Relaxed structures: MgCd2Te3

In MgCd2Te3, every Te atom was replaced by S or Se. Each began in the structure of MgCd2Te3, and the atoms and the lattice relaxed within its symmetry.

MgCd2Te3 (P3m1), relaxed in r2SCAN+D4 (VASP):
{"group": "P3m1", "cell": {"a": 4.601, "c": 11.242}, "sites": [["Cd", "1a", 0, 0, 0.0013], ["Cd", "1c", "2/3", "1/3", 0.6642], ["Mg", "1b", "1/3", "2/3", 0.3352], ["Te", "1a", 0, 0, 0.7499], ["Te", "1b", "1/3", "2/3", 0.0874], ["Te", "1c", "2/3", "1/3", 0.412]]}

MgCd2Te3 (P3m1), relaxed in LDA (CP2K):
{"group": "P3m1", "cell": {"a": 4.557, "c": 11.145}, "sites": [["Cd", "1a", 0, 0, 0.0005], ["Cd", "1c", "2/3", "1/3", 0.6663], ["Mg", "1b", "1/3", "2/3", 0.3338], ["Te", "1a", 0, 0, 0.7501], ["Te", "1b", "1/3", "2/3", 0.0846], ["Te", "1c", "2/3", "1/3", 0.4147]]}

MgCd2S3 (P3m1), relaxed in PBE (Quantum ESPRESSO):
{"group": "P3m1", "cell": {"a": 4.143, "c": 10.131}, "sites": [["Cd", "1a", 0, 0, 0.0034], ["Cd", "1c", "2/3", "1/3", 0.6611], ["Mg", "1b", "1/3", "2/3", 0.3355], ["S", "1a", 0, 0, 0.7503], ["S", "1b", "1/3", "2/3", 0.0923], ["S", "1c", "2/3", "1/3", 0.4074]]}

MgCd2S3 (P3m1), relaxed in r2SCAN+D4 (VASP):
{"group": "P3m1", "cell": {"a": 4.093, "c": 10.024}, "sites": [["Cd", "1a", 0, 0, 0.0033], ["Cd", "1c", "2/3", "1/3", 0.6609], ["Mg", "1b", "1/3", "2/3", 0.3354], ["S", "1a", 0, 0, 0.7505], ["S", "1b", "1/3", "2/3", 0.0927], ["S", "1c", "2/3", "1/3", 0.4072]]}

MgCd2S3 (P3m1), relaxed in LDA (CP2K):
{"group": "P3m1", "cell": {"a": 4.073, "c": 9.919}, "sites": [["Cd", "1a", 0, 0, 0.003], ["Cd", "1c", "2/3", "1/3", 0.6625], ["Mg", "1b", "1/3", "2/3", 0.3361], ["S", "1a", 0, 0, 0.7497], ["S", "1b", "1/3", "2/3", 0.0894], ["S", "1c", "2/3", "1/3", 0.4093]]}

MgCd2Se3 (P3m1), relaxed in PBE (Quantum ESPRESSO):
{"group": "P3m1", "cell": {"a": 4.341, "c": 10.608}, "sites": [["Cd", "1a", 0, 0, 0.0028], ["Cd", "1c", "2/3", "1/3", 0.662], ["Mg", "1b", "1/3", "2/3", 0.3357], ["Se", "1a", 0, 0, 0.7501], ["Se", "1b", "1/3", "2/3", 0.0908], ["Se", "1c", "2/3", "1/3", 0.4087]]}

MgCd2Se3 (P3m1), relaxed in r2SCAN+D4 (VASP):
{"group": "P3m1", "cell": {"a": 4.282, "c": 10.474}, "sites": [["Cd", "1a", 0, 0, 0.0026], ["Cd", "1c", "2/3", "1/3", 0.6618], ["Mg", "1b", "1/3", "2/3", 0.3357], ["Se", "1a", 0, 0, 0.7502], ["Se", "1b", "1/3", "2/3", 0.0912], ["Se", "1c", "2/3", "1/3", 0.4085]]}

MgCd2Se3 (P3m1), relaxed in LDA (CP2K):
{"group": "P3m1", "cell": {"a": 4.252, "c": 10.355}, "sites": [["Cd", "1a", 0, 0, 0.0021], ["Cd", "1c", "2/3", "1/3", 0.6637], ["Mg", "1b", "1/3", "2/3", 0.3362], ["Se", "1a", 0, 0, 0.7495], ["Se", "1b", "1/3", "2/3", 0.0879], ["Se", "1c", "2/3", "1/3", 0.4106]]}
